Relaxed structures: Co5Pt2Pd

In Co5Pt2Pd, one Co atom in 20 (next to 6 Co, 2 Pd and 4 Pt) was replaced by Fe, Ru or Au. All runs used one cell of 32 atoms, in which the atoms and the lattice relaxed.

Fe substituting for Co (next to 6 Co, 2 Pd and 4 Pt) in Co5Pt2Pd (I4/mmm), 1 in 20, spin-polarized, relaxed in r2SCAN (doubtful: the cells may differ in a second way, such as a distortion that only some of them made, so their differences needn't come from the stated change):
{"group": "C2/m", "cell": {"a": 16.432, "b": 7.478, "c": 7.486, "beta": 117.09}, "sites": [["Co", "2b", 0, 0.5, 0], ["Co", "2c", 0, 0, 0.5], ["Co", "2d", 0, 0.5, 0.5], ["Co", "4e", 0.25, 0.25, 0], ["Co", "4f", 0.25, 0.25, 0.5], ["Co", "4i", 0.1259, 0.5, 0.8765], ["Co", "4i", 0.1262, 0, 0.3785], ["Co", "4i", 0.2494, 0, 0.2504], ["Co", "4i", 0.2495, 0, 0.7483], ["Co", "8j", 0.0001, 0.2517, 0.2517], ["Fe", "2a", 0, 0, 0], ["Pd", "4i", 0.1252, 0, 0.8755], ["Pd", "4i", 0.1254, 0.5, 0.3759], ["Pt", "8j", 0.1251, 0.2506, 0.1257], ["Pt", "8j", 0.1253, 0.2501, 0.6261]]}

Ru substituting for Co (next to 6 Co, 2 Pd and 4 Pt) in Co5Pt2Pd (I4/mmm), 1 in 20, spin-polarized, relaxed in r2SCAN (doubtful: the cells may differ in a second way, such as a distortion that only some of them made, so their differences needn't come from the stated change):
{"group": "C2/m", "cell": {"a": 16.475, "b": 7.569, "c": 7.397, "beta": 116.52}, "sites": [["Co", "2a", 0, 0, 0], ["Co", "2c", 0, 0, 0.5], ["Co", "2d", 0, 0.5, 0.5], ["Co", "4e", 0.25, 0.25, 0], ["Co", "4f", 0.25, 0.25, 0.5], ["Co", "4i", 0.1256, 0, 0.3753], ["Co", "4i", 0.1273, 0.5, 0.8767], ["Co", "4i", 0.2486, 0.5, 0.75], ["Co", "4i", 0.2489, 0, 0.7494], ["Co", "8j", 0.0001, 0.2477, 0.2471], ["Pd", "4i", 0.1254, 0, 0.8752], ["Pd", "4i", 0.1274, 0.5, 0.3794], ["Pt", "8j", 0.124, 0.2493, 0.6241], ["Pt", "8j", 0.1281, 0.2474, 0.1294], ["Ru", "2b", 0, 0.5, 0]]}

Au substituting for Co (next to 6 Co, 2 Pd and 4 Pt) in Co5Pt2Pd (I4/mmm), 1 in 20, spin-polarized, relaxed in r2SCAN (doubtful: the cells may differ in a second way, such as a distortion that only some of them made, so their differences needn't come from the stated change):
{"group": "C2/m", "cell": {"a": 16.507, "b": 7.615, "c": 7.387, "beta": 116.44}, "sites": [["Au", "2b", 0, 0.5, 0], ["Co", "2a", 0, 0, 0], ["Co", "2c", 0, 0, 0.5], ["Co", "2d", 0, 0.5, 0.5], ["Co", "4e", 0.25, 0.25, 0], ["Co", "4f", 0.25, 0.25, 0.5], ["Co", "4i", 0.1252, 0, 0.3814], ["Co", "4i", 0.1359, 0.5, 0.8873], ["Co", "4i", 0.2496, 0, 0.7483], ["Co", "4i", 0.2498, 0, 0.2484], ["Co", "8j", 0.0023, 0.2382, 0.2569], ["Pd", "4i", 0.1261, 0, 0.8744], ["Pd", "4i", 0.1288, 0.5, 0.3831], ["Pt", "8j", 0.1248, 0.2522, 0.6277], ["Pt", "8j", 0.1278, 0.2428, 0.131]]}
